Relaxed structures: Sb2TiAlO6

In Sb2TiAlO6 at 12 GPa, every Al atom was replaced by Sc or Ga. Each began in the structure of Sb2TiAlO6, and the atoms and the lattice relaxed at 12 GPa within its symmetry.

Sb2TiAlO6 (I4/m), at 12 GPa, relaxed in LDA (VASP):
{"group": "I4/m", "cell": {"a": 5.173, "c": 7.644}, "sites": [["Al", "2b", 0, 0, 0.5], ["O", "4e", 0, 0, 0.2547], ["O", "8h", 0.1817, 0.6915, 0.5], ["Sb", "4d", 0, 0.5, 0.25], ["Ti", "2a", 0, 0, 0]]}

Sb2TiScO6 (I4/m), at 12 GPa, relaxed in LDA (VASP):
{"group": "I4/m", "cell": {"a": 5.317, "c": 7.873}, "sites": [["O", "4e", 0, 0, 0.244], ["O", "8h", 0.1624, 0.3217, 0], ["Sb", "4d", 0, 0.5, 0.25], ["Sc", "2b", 0, 0, 0.5], ["Ti", "2a", 0, 0, 0]]}

Sb2TiGaO6 (I4/m), at 12 GPa, relaxed in LDA (VASP):
{"group": "I4/m", "cell": {"a": 5.223, "c": 7.748}, "sites": [["Ga", "2b", 0, 0, 0.5], ["O", "4e", 0, 0, 0.2501], ["O", "8h", 0.1798, 0.32, 0], ["Sb", "4d", 0, 0.5, 0.25], ["Ti", "2a", 0, 0, 0]]}
